MnNi6Cu (P4/mmm)

This crystal was derived from RuNi6Cu (P4/mmm) by replacing Ru by Mn.

The geometry is from r2SCAN (our DFT code, 500 eV cutoff) under symmetry constraints. Single-point runs followed with PBEsol+SOC (VASP). Values from the hybrid HSE06 (our DFT code) and PBEsol (our DFT code) follow a separate relaxation.

Computing times, on virtual CPUs of a shared AMD EPYC server
Method | k-points | One run
r2SCAN (our DFT code) | 11×11×6 | 1.9 min on 1 CPU
PBEsol (our DFT code) | 11×11×6 | 70 s on 1 CPU
PBEsol+SOC (VASP) | 11×11×6 | not given
OFR2 (VASP) | 11×11×6 | not given
r2SCAN+rVV10 (our DFT code) | 11×11×6 | 62 s on 1 CPU
HSE06 (our DFT code) | 9×9×5 | 52 s on 12 CPUs
HSE12 (our DFT code) | 9×9×5 | 84 s on 12 CPUs
PBEsol+DMFT (w2dynamics) | 12×12×6 | not given
One run is the wall time to compute the 8-atom cell from scratch, at fixed geometry with those k-points, plus any analysis of its bands, orbitals and charges, which differs between methods. DMFT's k-points and times are for primitive cells, which can have fewer atoms, and one run covers its bands and all the iterations of its loop.

r2SCAN tends to overstate a metal's moments. The formation energy's elemental references include antiferromagnetic fcc Mn. HSE06 tends to make a metal's bands too wide and its moments too large, so a GGA is often nearer to measurement. The density of states is a broadened average over interpolated bands, and can be 20% or more from the value at the Fermi level itself. Bulk MnNi6Cu was computed with parallel spins. At its relaxed geometry under PBEsol, one antiparallel start ends within 15 meV per magnetic atom, so the true order is left open. That test may not hold for r2SCAN, which finds much larger moments.

Formation energy (eV/atom): r2SCAN gives −0.071, HSE06 gives −0.109, PBEsol gives −0.024
Spin moment per atom (μB): r2SCAN gives 0.93, HSE06 gives 1.05, PBEsol gives 0.73, PBEsol+SOC gives 0.78
Volume per atom (Å³): r2SCAN gives 10.94, HSE06 gives 11.49, PBEsol gives 10.66
Bulk modulus (GPa): r2SCAN gives 196, PBEsol gives 201
Density of states at E_F (states/eV per atom): r2SCAN gives 0.76, HSE06 gives 0.47, PBEsol gives 1.30, PBEsol+SOC gives 1.21
Shear modulus (GPa): r2SCAN gives 93, PBEsol gives 99

It has no band gap in r2SCAN, and the states at the Fermi level are mainly Ni d. It has none in HSE06 or HSE12 either. Dynamical mean-field theory (PBEsol+DMFT in w2dynamics; U = 6 eV and J = 0.76 eV on Mn d; U = 8.5 eV and J = 0.93 eV on Ni d) describes the paramagnet at 600 K. Such results depend on U and J. The paramagnet is a metal whose carriers scatter off the localised d electrons of Mn, so no mass enhancement is given. It has unscreened d moments of up to 3.4 μB.

At 0 K, PBEsol finds no imaginary vibration at the zone centre.

The crystal is tetragonal, P4/mmm (No. 123), with a = 3.517 Å, c = 7.075 Å. Its sites are Ni 1a (0, 0, 0), 1b (0, 0, 1/2), 4i (0, 1/2, 0.253); Cu 1d (1/2, 1/2, 1/2); Mn 1c (1/2, 1/2, 0).